CaYSi2 (Amm2)

The starting structure is a calculated one from the Open Quantum Materials Database.

Method
We optimised the atoms and lattice with plane-wave r2SCAN in our DFT code, keeping the symmetry. For comparison we relaxed it with PBEsol (our DFT code).

Computing times, on virtual CPUs of a shared AMD EPYC server
Method | k-points | One run
r2SCAN (our DFT code) | 11×10×10 | 53 s on 1 CPU
PBEsol (our DFT code) | 11×10×10 | 28 s on 1 CPU
TPSS (VASP) | 11×10×10 | not given
HSE06 (our DFT code) | 9×8×8 | 50 s on 4 CPUs
HSEsol (our DFT code) | 9×8×8 | 62 s on 4 CPUs
One run is the wall time to compute the 4-atom cell from scratch, at fixed geometry with those k-points, plus any analysis of its bands, orbitals and charges, which differs between methods.

The plasma energy is the unscreened one, from the bands' slopes on the Fermi surface, which was sampled on a fine grid of its own, and not on the k-mesh. It is not the plasmon's energy, which is shifted by transitions between bands. Among metals that have been measured, Drude fits to optical data mostly come within 10% of such values for simple and noble metals. They are up to about 40% lower for transition metals and their compounds, and lower still for strongly correlated ones. The mean over directions is a root mean square. The resistivity is only the part that phonons cause in a perfect, ordered crystal, by the Boltzmann equation with harmonic phonons and no thermal expansion. In tests, half of 74 compounds measured 1.1 to 2 times r2SCAN's value, or 1.2 to 2.1 times PBEsol's, in part from their defects. A quarter measured more, carbides often several times as much, and a few about a third less than was computed. The mean over directions is the inverse of the mean conductivity, and is near a polycrystal's value.

Structure
The crystal is orthorhombic (Amm2). Its primitive cell in POSCAR format:
CaYSi2
1.0
3.8431 0 0
0 2.1944 5.3339
0 -2.1944 5.3339
Si Ca Y
2 1 1
Direct
0 0.2839 0.2839
0.5 0.4281 0.4281
0 0.0002 0.0002
0.5 0.7196 0.7196

Properties
Property | Method and value
Formation energy (eV/atom) | r2SCAN gives −0.723, PBEsol gives −0.723
Volume per atom (Å³) | r2SCAN gives 22.49, PBEsol gives 21.80
Resistivity from phonons at 300 K (mean over directions), in μΩ cm | r2SCAN gives 38.8, PBEsol gives 31.7
Drude plasma energy (mean over directions), in eV | r2SCAN gives 3.20, PBEsol gives 3.21

It has no band gap in r2SCAN. It has none in HSE06 or HSEsol either.

Stability
At 0 K, r2SCAN finds no imaginary vibration in a supercell of 144 atoms.